Relaxed structures: Hf2ZrTiO8

In Hf2ZrTiO8, every Ti atom was replaced by Ge, Nb or Sn. Each began in the structure of Hf2ZrTiO8, and the atoms and the lattice relaxed within its symmetry.

Hf2ZrGeO8 (P-42m), relaxed in PBE (VASP):
{"group": "P-42m", "cell": {"a": 5.071, "c": 5.081}, "sites": [["Ge", "1b", 0.5, 0.5, 0.5], ["Hf", "2e", 0, 0.5, 0], ["O", "4n", 0.2008, 0.2008, 0.802], ["O", "4n", 0.295, 0.295, 0.2936], ["Zr", "1c", 0, 0, 0.5]]}
